Relaxed structures: Ba2SnTiO6

In Ba2SnTiO6, every Ba atom was replaced by Ca, Ge or Sr. Each began in the structure of Ba2SnTiO6, and the atoms and the lattice relaxed within its symmetry.

Ca2SnTiO6 (P4/mmm), unstable to distortion according to a learned potential, relaxed in AM05 (VASP):
{"group": "P4/mmm", "cell": {"a": 3.951, "c": 7.871}, "sites": [["Ca", "2g", 0, 0, 0.2646], ["O", "2e", 0, 0.5, 0.5], ["O", "2f", 0, 0.5, 0], ["O", "2h", 0.5, 0.5, 0.2593], ["Sn", "1c", 0.5, 0.5, 0], ["Ti", "1d", 0.5, 0.5, 0.5]]}

Ge2SnTiO6 (P4/mmm), unstable to distortion according to a learned potential, relaxed in PBEsol (ABINIT):
{"group": "P4/mmm", "cell": {"a": 3.941, "c": 7.817}, "sites": [["Ge", "2g", 0, 0, 0.2667], ["O", "2e", 0, 0.5, 0.5], ["O", "2f", 0, 0.5, 0], ["O", "2h", 0.5, 0.5, 0.2603], ["Sn", "1c", 0.5, 0.5, 0], ["Ti", "1d", 0.5, 0.5, 0.5]]}

Ge2SnTiO6 (P4/mmm), unstable to distortion according to a learned potential, relaxed in AM05 (VASP):
{"group": "P4/mmm", "cell": {"a": 3.944, "c": 7.833}, "sites": [["Ge", "2g", 0, 0, 0.2667], ["O", "2e", 0, 0.5, 0.5], ["O", "2f", 0, 0.5, 0], ["O", "2h", 0.5, 0.5, 0.26], ["Sn", "1c", 0.5, 0.5, 0], ["Ti", "1d", 0.5, 0.5, 0.5]]}

Sr2SnTiO6 (P4/mmm), held on the lattice of Ba2SnTiO6, relaxed in AM05 (VASP):
{"group": "P4/mmm", "cell": {"a": 4.064, "c": 8.089}, "sites": [["O", "2e", 0, 0.5, 0.5], ["O", "2f", 0, 0.5, 0], ["O", "2h", 0.5, 0.5, 0.2595], ["Sn", "1c", 0.5, 0.5, 0], ["Sr", "2g", 0, 0, 0.2613], ["Ti", "1d", 0.5, 0.5, 0.5]]}
